Crystal record: LaY3Sc4Pt8 (I4/mmm)

This crystal was modelled from YHfIr2 (P4/mmm) by replacing Ir by Pt, then replacing Hf by Sc, then replacing 25% of the Y by La in an ordered pattern.

VASP relaxed the cell in r2SCAN, with PBE PAW potentials (Sc_sv, Y_sv, La, Pt), a 450 eV cutoff, Gaussian smearing of 0.1 eV. A copy was also relaxed with PBEsol (VASP) and the machine-learned potential PET-MAD-S 1.6.

Computing times, on virtual CPUs of a shared Intel Xeon server
Method | k-points | One run
r2SCAN (VASP) | 5×5×5 | not given
r2SCAN (GPAW) | 5×5×5 | 64 min on 8 CPUs
PBEsol (VASP) | 5×5×5 | not given
PET-MAD-S 1.6 | n/a | under 1 s on 1 CPU
One run is the wall time to compute the 16-atom cell from scratch, at fixed geometry with those k-points, plus any analysis of its bands, orbitals and charges, which differs between methods.

The density of states is a broadened average over interpolated bands, and can be 20% or more from the value at the Fermi level itself.

The crystal is tetragonal (I4/mmm). Its primitive cell in extended XYZ format, in Å:
16
Lattice="0 6.8084 0 -6.8084 0 0 3.4042 3.4042 6.8446" pbc="T T T"
La 0 0 0
Y -3.404 0 0
Y 0 3.404 0
Y -3.404 3.404 0
Sc 0 6.808 3.412
Sc -3.404 6.808 3.422
Sc 0 3.404 3.422
Sc -3.404 3.404 3.432
Pt -5.057 1.752 1.901
Pt -1.752 1.752 1.901
Pt -5.057 5.057 1.901
Pt -1.752 5.057 1.901
Pt 1.652 8.461 4.943
Pt -1.652 8.461 4.943
Pt 1.652 5.156 4.943
Pt -1.652 5.156 4.943

Formation energy (eV/atom): r2SCAN gives −1.266, PBEsol gives −1.137, PET-MAD-S 1.6 gives −1.267
Volume per atom (Å³): r2SCAN gives 19.83, PBEsol gives 19.26, PET-MAD-S 1.6 gives 19.75
Bulk modulus (GPa): PET-MAD-S 1.6 gives 104
Density of states within 0.4 eV of E_F (states/eV per atom): r2SCAN gives 0.57, PBEsol gives 0.63

It has no band gap in r2SCAN.

At 0 K, PET-MAD-S 1.6 finds a vibration that is very soft or unstable. Its r2SCAN energy of mixing from YScPt2 and LaScPt2 in the P4/mmm structure is +7 meV/atom.